Relaxed structures: Ba2Pd6SiP

One point defect at a time was put into Ba2Pd6SiP: Si-on-Pd antisite; Ba vacancy; P interstitial. The perfect cell has 30 atoms. Its lattice was held, and the atoms relaxed.

A neutral Si-on-Pd antisite in Ba2Pd6SiP (R-3m), 30-atom cell, relaxed in r2SCAN:
30
Lattice="-6.5668 0 0 3.2834 -5.687 0 0 0 16.5225" pbc="T T T"
Ba 0.015 -3.8 0.809
Pd -3.244 -4.115 1.841
Pd -5.153 -0.816 1.823
Pd -1.342 -0.82 1.841
P -3.243 -1.919 2.737
Pd 0.041 -5.419 3.661
Pd -1.338 -3.019 3.679
Pd 1.43 -3.013 3.661
Ba -6.519 -0.027 4.724
Si 0.114 -3.857 5.519
Ba -3.158 -1.968 6.261
Pd -1.224 -4.676 7.438
Pd 0.154 -2.289 7.438
Si 1.268 -4.523 7.494
P -6.546 -0.012 8.106
Pd -3.548 -3.533 9.05
Pd -1.997 -0.848 9.05
Pd -4.705 -1.075 9.222
Ba -0.174 -3.691 10.398
Si -3.282 -1.896 10.964
Ba 3.216 -5.648 11.779
Pd -4.689 -2.672 12.847
Pd -3.314 -0.291 12.847
Pd -1.94 -2.672 12.871
P -0.016 -3.782 13.804
Pd -1.928 -4.883 14.665
Pd 1.892 -4.883 14.674
Pd -0.018 -1.576 14.665
Ba -3.292 -1.891 15.715
Si -6.561 -0.003 16.517

A neutral Si-on-Pd antisite in Ba2Pd6SiP (R-3m), 30-atom cell, relaxed in PBEsol:
30
Lattice="-6.5034 0 0 3.2517 -5.6321 0 0 0 16.3769" pbc="T T T"
Ba 0.01 -3.761 0.787
Pd -3.225 -4.068 1.836
Pd -5.114 -0.802 1.822
Pd -1.342 -0.805 1.836
P -3.226 -1.892 2.719
Pd 0.026 -5.357 3.621
Pd -1.339 -2.982 3.626
Pd 1.4 -2.976 3.621
Ba -6.476 -0.016 4.695
Si 0.075 -3.798 5.464
Ba -3.154 -1.934 6.187
Pd -1.225 -4.611 7.384
Pd 0.128 -2.266 7.384
Si 1.256 -4.48 7.456
P -6.464 -0.023 8.043
Pd -3.457 -3.494 8.955
Pd -1.954 -0.892 8.955
Pd -4.643 -1.074 9.126
Ba -0.151 -3.668 10.323
Si -3.237 -1.886 10.871
Ba 3.2 -5.602 11.667
Pd -4.634 -2.651 12.743
Pd -3.273 -0.294 12.743
Pd -1.911 -2.652 12.767
P -0.009 -3.75 13.677
Pd -1.902 -4.84 14.524
Pd 1.879 -4.84 14.528
Pd -0.011 -1.565 14.524
Ba -3.259 -1.873 15.588
Si -6.502 -0.001 16.372

A neutral Ba vacancy in Ba2Pd6SiP (R-3m), 30-atom cell, relaxed in r2SCAN:
29
Lattice="-6.5668 0 0 3.2834 -5.687 0 0 0 16.5225" pbc="T T T"
Si 0 0 0.069
Ba 0 -3.791 0.851
Pd -3.283 -4.128 1.938
Pd -5.216 -0.78 1.938
Pd -1.35 -0.78 1.938
P -3.283 -1.896 2.722
Pd 0 -5.372 3.665
Pd -1.369 -3.001 3.665
Pd 1.369 -3.001 3.665
Si 0 -3.791 5.481
Ba -3.283 -1.896 6.139
Pd -1.378 -4.587 7.305
Pd 1.378 -4.587 7.305
Pd 0 -2.201 7.305
P 0 0 8.239
Pd -3.283 -3.482 9.133
Pd -4.657 -1.103 9.133
Pd -1.91 -1.103 9.133
Ba 0 -3.791 10.158
Si -3.283 -1.896 10.993
Ba 0 0 11.796
Pd -4.658 -2.689 12.864
Pd -1.909 -2.689 12.864
Pd -3.283 -0.309 12.864
P 0 -3.791 13.779
Pd -1.912 -4.895 14.705
Pd 1.912 -4.895 14.705
Pd 0 -1.584 14.705
Ba -3.283 -1.896 15.795

A neutral Ba vacancy in Ba2Pd6SiP (R-3m), 30-atom cell, relaxed in PBEsol:
29
Lattice="-6.5034 0 0 3.2517 -5.6321 0 0 0 16.3769" pbc="T T T"
Si 0 0 0.059
Ba 0 -3.755 0.836
Pd -3.252 -4.085 1.922
Pd -5.163 -0.774 1.922
Pd -1.34 -0.774 1.922
P -3.252 -1.877 2.706
Pd 0 -5.323 3.62
Pd -1.358 -2.971 3.62
Pd 1.358 -2.971 3.62
Si 0 -3.755 5.435
Ba -3.252 -1.877 6.091
Pd -1.364 -4.542 7.26
Pd 1.364 -4.542 7.26
Pd 0 -2.179 7.26
P 0 0 8.154
Pd -3.252 -3.451 9.046
Pd -4.614 -1.091 9.046
Pd -1.889 -1.091 9.046
Ba 0 -3.755 10.082
Si -3.252 -1.877 10.899
Ba 0 0 11.684
Pd -4.614 -2.664 12.762
Pd -1.89 -2.664 12.762
Pd -3.252 -0.305 12.762
P 0 -3.755 13.658
Pd -1.891 -4.847 14.561
Pd 1.891 -4.847 14.561
Pd 0 -1.571 14.561
Ba -3.252 -1.877 15.661

A neutral P interstitial in Ba2Pd6SiP (R-3m), 30-atom cell, relaxed in r2SCAN:
{"group": "C2", "cell": {"a": 11.374, "b": 6.567, "c": 16.522, "beta": 90.0}, "sites": [["Ba", "4c", 0.0084, 0.9888, 0.709], ["Ba", "4c", 0.1715, 0.4889, 0.6172], ["Ba", "4c", 0.1874, 0.4883, 0.0528], ["P", "2a", 0, 0.8052, 0], ["P", "2b", 0, 0.989, 0.5], ["P", "4c", 0.1913, 0.4903, 0.8246], ["Pd", "4c", 0.0101, 0.4951, 0.2335], ["Pd", "4c", 0.0805, 0.2214, 0.876], ["Pd", "4c", 0.0858, 0.7652, 0.8751], ["Pd", "4c", 0.0962, 0.6982, 0.4476], ["Pd", "4c", 0.0964, 0.2795, 0.4477], ["Pd", "4c", 0.1247, 0.9844, 0.1067], ["Pd", "4c", 0.1946, 0.9887, 0.5544], ["Pd", "4c", 0.215, 0.2773, 0.2255], ["Pd", "4c", 0.2209, 0.6979, 0.2261], ["Si", "2a", 0, 0.1413, 0], ["Si", "4c", 0.1602, 0.4887, 0.3373]]}

A neutral P interstitial in Ba2Pd6SiP (R-3m), 30-atom cell, relaxed in PBEsol:
{"group": "C2", "cell": {"a": 11.264, "b": 6.503, "c": 16.377, "beta": 90.0}, "sites": [["Ba", "4c", 0.009, 0.9882, 0.7079], ["Ba", "4c", 0.1717, 0.4884, 0.6181], ["Ba", "4c", 0.1878, 0.4898, 0.0521], ["P", "2a", 0, 0.8052, 0], ["P", "2b", 0, 0.9883, 0.5], ["P", "4c", 0.191, 0.4903, 0.8262], ["Pd", "4c", 0.0085, 0.4956, 0.2334], ["Pd", "4c", 0.081, 0.2174, 0.8745], ["Pd", "4c", 0.0859, 0.7685, 0.8747], ["Pd", "4c", 0.0963, 0.6975, 0.4481], ["Pd", "4c", 0.0965, 0.2788, 0.4482], ["Pd", "4c", 0.1239, 0.9844, 0.1069], ["Pd", "4c", 0.1946, 0.988, 0.5537], ["Pd", "4c", 0.2132, 0.2765, 0.224], ["Pd", "4c", 0.2194, 0.6986, 0.2251], ["Si", "2a", 0, 0.1474, 0], ["Si", "4c", 0.1605, 0.4879, 0.3371]]}
